GdMn5P3 (Cmcm)

The starting structure is that of LaCo5P3 (Cmcm), with La replaced by Gd, and Co replaced by Mn.

VASP relaxed the atoms and the lattice in PBE+U, with PBE PAW potentials (P, Mn_pv, Gd), a 520 eV cutoff, Gaussian smearing of 0.1 eV, U = 6 eV on Gd f and 8×8×3 k-points along the computed cell's own vectors. The spins are collinear and spin–orbit coupling is left out, so no moment has an orbital part. An atom's moment is the part within a sphere round it, so the atoms' moments needn't add up to the cell's. In a test, such moments on V to Ni lay typically 0.2 to 0.4 μB from measured ordered moments. In a test, a search of spin orders like the one below ended with antiparallel spins for three in four known antiferromagnets, and with parallel ones for seven in eight ferromagnets.

Computing times, on virtual CPUs of a shared Intel Xeon server
Method | k-points | Work | Runs | Total CPU time
PBE+U (VASP) | 8×8×3 | 1 cell of 18 atoms, relaxed | 7 | 25 h
A total includes any relaxation, mostly from another method's geometry, and further runs for band edges, spin states, other properties or references, whose cells and meshes can differ.

The PBE+U formation energy is against the pure elements, each relaxed by the same method, and has no fitted corrections. In a test on known compounds, such values lay typically 0.05 eV per atom from measured enthalpies, and over 0.18 in one case of ten. It doesn't show whether the crystal is stable against other compounds.

Property | Method and value
Net spin moment of the 18-atom cell | PBE+U gives 3.97 μB
Formation energy | PBE+U gives −0.662 eV/atom
Volume | PBE+U gives 13.55 Å³ per atom

In PBE+U the state given has antiparallel spins that don't cancel, and no gap or one of under 0.1 eV. Its spins started with sizes of 4 μB on Mn and 7 μB on Gd. The crystal was first relaxed from a start with the spin of Gd opposed to those of the 3d metals, and two other patterns of signs were then tried at that geometry. The first state is the one given. The nearest other had parallel spins, with a net moment of 24.12 μB for this cell, and lay 8 meV per atom of Gd or Mn above it. So small a difference leaves the true order open. The relaxation kept the symmetry of the atoms and their starting spins. Any distortions of under 0.02 Å were then averaged out.

The crystal is orthorhombic, Cmcm (No. 63), with a = 3.743 Å, b = 11.923 Å, c = 10.933 Å. These and the sites are of the conventional cell, and the computed one has 18 atoms.

Element | Site | Position | Spin moment in PBE+U (μB)
P | 4c | 0, 0.6144, 1/4 | 0.01
P | 8f | 0, 0.1217, 0.5495 | 0.04
Mn | 8f | 0, 0.0499, 0.1479 | 0.03
Mn | 8f | 0, 0.6923, 0.0596 | −1.50
Mn | 4b | 0, 1/2, 0 | −2.27
Gd | 4c | 0, 0.3319, 1/4 | 6.92